Relaxed structures: KErS2

In KErS2, every Er atom was replaced by Y or Lu. Each began in the structure of KErS2, and the atoms and the lattice relaxed within its symmetry.

KErS2 (P63/mmc), spin-polarized, relaxed in HSE03 (our DFT code):
{"group": "P6_3/mmc", "cell": {"a": 4.015, "c": 14.69}, "sites": [["Er", "2a", 0, 0, 0], ["K", "2c", "1/3", "2/3", 0.25], ["S", "4f", "1/3", "2/3", 0.5998]]}

KErS2 (P63/mmc), spin-polarized, relaxed in HSE06 (our DFT code):
{"group": "P6_3/mmc", "cell": {"a": 4.013, "c": 14.687}, "sites": [["Er", "2a", 0, 0, 0], ["K", "2c", "1/3", "2/3", 0.25], ["S", "4f", "1/3", "2/3", 0.5998]]}

KYS2 (P63/mmc), relaxed in PBEsol (our DFT code):
{"group": "P6_3/mmc", "cell": {"a": 3.988, "c": 14.549}, "sites": [["K", "2c", "1/3", "2/3", 0.25], ["S", "4f", "1/3", "2/3", 0.6016], ["Y", "2a", 0, 0, 0]]}

KYS2 (P63/mmc), relaxed in HSE06 (VASP):
{"group": "P6_3/mmc", "cell": {"a": 4.027, "c": 14.743}, "sites": [["K", "2c", "1/3", "2/3", 0.25], ["S", "4f", "1/3", "2/3", 0.6004], ["Y", "2a", 0, 0, 0]]}

KLuS2 (P63/mmc), relaxed in PBEsol (our DFT code):
{"group": "P6_3/mmc", "cell": {"a": 3.903, "c": 14.516}, "sites": [["K", "2c", "1/3", "2/3", 0.25], ["Lu", "2a", 0, 0, 0], ["S", "4f", "1/3", "2/3", 0.6]]}

KLuS2 (P63/mmc), relaxed in r2SCAN (VASP):
{"group": "P6_3/mmc", "cell": {"a": 3.948, "c": 14.673}, "sites": [["K", "2c", "1/3", "2/3", 0.25], ["Lu", "2a", 0, 0, 0], ["S", "4f", "1/3", "2/3", 0.5996]]}

KLuS2 (P63/mmc), relaxed in HSE03 (VASP):
{"group": "P6_3/mmc", "cell": {"a": 3.964, "c": 14.721}, "sites": [["K", "2c", "1/3", "2/3", 0.25], ["Lu", "2a", 0, 0, 0], ["S", "4f", "1/3", "2/3", 0.5994]]}

KLuS2 (P63/mmc), relaxed in HSE06 (VASP):
{"group": "P6_3/mmc", "cell": {"a": 3.96, "c": 14.713}, "sites": [["K", "2c", "1/3", "2/3", 0.25], ["Lu", "2a", 0, 0, 0], ["S", "4f", "1/3", "2/3", 0.5994]]}
